Relaxed structures: Sr2Bi2O2Se3

In Sr2Bi2O2Se3, a fraction x of the Sr atoms was replaced by Ba. Every composition used one cell of 9 atoms with 2 of these sites, and the atoms and the lattice relaxed.

Sr2Bi2O2Se3 (C2/m), relaxed in LDA (SIESTA):
{"group": "C2/m", "cell": {"a": 13.405, "b": 4.058, "c": 9.298, "beta": 123.17}, "sites": [["Bi", "4i", 0.1893, 0.5, 0.1269], ["O", "4i", 0.1868, 0.5, 0.3551], ["Se", "2a", 0, 0, 0], ["Se", "4i", 0.1253, 0.5, 0.7201], ["Sr", "4i", 0.1093, 0, 0.4001]]}

BaSrBi2O2Se3 (Cm), relaxed in PBEsol (our DFT code):
{"group": "Cm", "cell": {"a": 13.707, "b": 4.116, "c": 9.562, "beta": 123.59}, "sites": [["Ba", "2a", 0.0998, 0, 0.3974], ["Bi", "2a", 0.1886, 0.5, 0.1306], ["Bi", "2a", 0.3137, 0, 0.8689], ["O", "2a", 0.1909, 0.5, 0.3523], ["O", "2a", 0.3171, 0, 0.6515], ["Se", "2a", 0.0001, 0, 0.9945], ["Se", "2a", 0.1336, 0.5, 0.7278], ["Se", "2a", 0.3655, 0, 0.2747], ["Sr", "2a", 0.3908, 0.5, 0.6023]]}

BaSrBi2O2Se3 (Cm), relaxed in r2SCAN (our DFT code):
{"group": "Cm", "cell": {"a": 13.854, "b": 4.155, "c": 9.741, "beta": 123.67}, "sites": [["Ba", "2a", 0.0983, 0, 0.3953], ["Bi", "2a", 0.1901, 0.5, 0.1365], ["Bi", "2a", 0.3126, 0, 0.863], ["O", "2a", 0.1909, 0.5, 0.3509], ["O", "2a", 0.3169, 0, 0.6524], ["Se", "2a", 0.0005, 0, 0.994], ["Se", "2a", 0.1351, 0.5, 0.7239], ["Se", "2a", 0.3645, 0, 0.2809], ["Sr", "2a", 0.3913, 0.5, 0.6031]]}

BaSrBi2O2Se3 (Cm), relaxed in LDA (SIESTA):
{"group": "Cm", "cell": {"a": 13.649, "b": 4.108, "c": 9.429, "beta": 123.4}, "sites": [["Ba", "2a", 0.1014, 0, 0.3993], ["Bi", "2a", 0.1875, 0.5, 0.125], ["Bi", "2a", 0.3145, 0, 0.8744], ["O", "2a", 0.1909, 0.5, 0.3549], ["O", "2a", 0.3175, 0, 0.6494], ["Se", "2a", 0, 0, 0.9934], ["Se", "2a", 0.1316, 0.5, 0.7314], ["Se", "2a", 0.3668, 0, 0.2717], ["Sr", "2a", 0.3897, 0.5, 0.6004]]}

Ba2Bi2O2Se3 (C2/m), relaxed in HSE06 (our DFT code):
{"group": "C2/m", "cell": {"a": 14.062, "b": 4.191, "c": 9.961, "beta": 124.28}, "sites": [["Ba", "4i", 0.0992, 0, 0.3934], ["Bi", "4i", 0.1874, 0.5, 0.1388], ["O", "4i", 0.1865, 0.5, 0.3456], ["Se", "2a", 0, 0, 0], ["Se", "4i", 0.1405, 0.5, 0.7255]]}

Ba2Bi2O2Se3 (C2/m), relaxed in LDA (SIESTA):
{"group": "C2/m", "cell": {"a": 13.815, "b": 4.151, "c": 9.558, "beta": 123.49}, "sites": [["Ba", "4i", 0.1018, 0, 0.3992], ["Bi", "4i", 0.1845, 0.5, 0.1243], ["O", "4i", 0.1864, 0.5, 0.3499], ["Se", "2a", 0, 0, 0], ["Se", "4i", 0.1376, 0.5, 0.7375]]}
